Tetragonal Lu2WO6 from first principles

Lu2WO6 was built from Lu2MoO6 (I-42m) by replacing Mo by W.

How was it computed?
Our DFT code relaxed the cell in HSE06, with our DFT code's soft PAW datasets, plane waves to 420 eV, Gaussian smearing of 0.02 eV. A copy was also relaxed with r2SCAN (our DFT code) and the machine-learned potential PET-MAD-S 1.6.

Computing times, on virtual CPUs of a shared AMD EPYC server
Method | k-points | One run
HSE06 (our DFT code) | 7×7×7 | 54 s on 6 CPUs
r2SCAN (our DFT code) | 7×7×7 | 53 s on 1 CPU
r2SCAN+rVV10 (our DFT code) | 7×7×7 | 29 s on 1 CPU
TASK (GPAW) | 7×7×7 | not given
B1WC (VASP) | 4×4×4 | not given
HSE06+BSE (VASP) | 6×6×6 | not given
PET-MAD-S 1.6 | n/a | under 1 s on 1 CPU
One run is the wall time to compute the 9-atom cell from scratch, at fixed geometry with those k-points, plus any analysis of its bands, orbitals and charges, which differs between methods. The time of a method with +BSE in its name includes its semilocal bands and screening, but not the run whose gap it borrows.

A machine-learned potential finds that this structure, once disturbed, distorts and gains at least 73 meV per atom. Spin-orbit coupling is left out of the properties listed below, though the crystal holds W.

What does the calculation predict?
Band gap (eV): HSE06 gives 5.62, r2SCAN gives 4.28
Formation energy (eV/atom): HSE06 gives −3.001, r2SCAN gives −3.182
Volume per atom (Å³): HSE06 gives 13.67, r2SCAN gives 13.54, PET-MAD-S 1.6 gives 13.51
Bulk modulus (GPa): PET-MAD-S 1.6 gives 138
Harmonic-mean electron mass (m_e): r2SCAN gives 2.422
Shear modulus (GPa): PET-MAD-S 1.6 gives 45

In HSE06 the gap is indirect. TASK in the program GPAW disagrees on the harmonic-mean electron mass, giving 3.133 m_e. mBJ in the program VASP has no result, as it failed a test of convergence.

What is known of its stability?
At 0 K, HSE06 finds no imaginary vibration at the zone centre, though PET-MAD-S 1.6 finds it unstable, with imaginary vibration in a supercell of 36 atoms (down to 97i cm⁻¹).

Where are the atoms?
Tetragonal, I-42m (No. 121), with a = 4.026 Å, c = 15.177 Å
O 4d (0, 1/2, 1/4), 8i (0.245, 0.245, 0.0717)
W 2a (0, 0, 0)
Lu 4e (0, 0, 0.3143)

Lu has 6 O at 2.24 to 2.26 Å; W has 4 O at 1.77 Å.